Relaxed structures: K2CdSnS4

Hydrostatic pressure was applied to K2CdSnS4. The atoms and the lattice relaxed at each pressure.

K2CdSnS4 (I-42m), at 1.5 GPa, relaxed in r2SCAN:
{"group": "I-42m", "cell": {"a": 7.645, "c": 6.692}, "sites": [["Cd", "2a", 0, 0, 0], ["K", "4c", 0, 0.5, 0], ["S", "8i", 0.1711, 0.1711, 0.2689], ["Sn", "2b", 0, 0, 0.5]]}

K2CdSnS4 (I-42m), at 1.5 GPa, relaxed in PBEsol:
{"group": "I-42m", "cell": {"a": 7.541, "c": 6.625}, "sites": [["Cd", "2a", 0, 0, 0], ["K", "4c", 0, 0.5, 0], ["S", "8i", 0.1738, 0.1738, 0.7336], ["Sn", "2b", 0, 0, 0.5]]}

K2CdSnS4 (I-42m), at 3 GPa, relaxed in r2SCAN:
{"group": "I-42m", "cell": {"a": 7.523, "c": 6.634}, "sites": [["Cd", "2a", 0, 0, 0], ["K", "4c", 0, 0.5, 0], ["S", "8i", 0.174, 0.174, 0.2683], ["Sn", "2b", 0, 0, 0.5]]}

K2CdSnS4 (I-42m), at 3 GPa, relaxed in PBEsol:
{"group": "I-42m", "cell": {"a": 7.42, "c": 6.564}, "sites": [["Cd", "2a", 0, 0, 0], ["K", "4c", 0, 0.5, 0], ["S", "8i", 0.1769, 0.1769, 0.7342], ["Sn", "2b", 0, 0, 0.5]]}

K2CdSnS4 (I-42m), at 4.5 GPa, relaxed in r2SCAN:
{"group": "I-42m", "cell": {"a": 7.424, "c": 6.584}, "sites": [["Cd", "2a", 0, 0, 0], ["K", "4c", 0, 0.5, 0], ["S", "8i", 0.1763, 0.1763, 0.7323], ["Sn", "2b", 0, 0, 0.5]]}

K2CdSnS4 (I-42m), at 4.5 GPa, relaxed in PBEsol:
{"group": "I-42m", "cell": {"a": 7.322, "c": 6.511}, "sites": [["Cd", "2a", 0, 0, 0], ["K", "4c", 0, 0.5, 0], ["S", "8i", 0.1794, 0.1794, 0.2652], ["Sn", "2b", 0, 0, 0.5]]}

K2CdSnS4 (I-42m), at 6 GPa, relaxed in r2SCAN:
{"group": "I-42m", "cell": {"a": 7.34, "c": 6.539}, "sites": [["Cd", "2a", 0, 0, 0], ["K", "4c", 0, 0.5, 0], ["S", "8i", 0.1784, 0.1784, 0.2673], ["Sn", "2b", 0, 0, 0.5]]}

K2CdSnS4 (I-42m), at 6 GPa, relaxed in PBEsol:
{"group": "I-42m", "cell": {"a": 7.24, "c": 6.465}, "sites": [["Cd", "2a", 0, 0, 0], ["K", "4c", 0, 0.5, 0], ["S", "8i", 0.1815, 0.1815, 0.2648], ["Sn", "2b", 0, 0, 0.5]]}
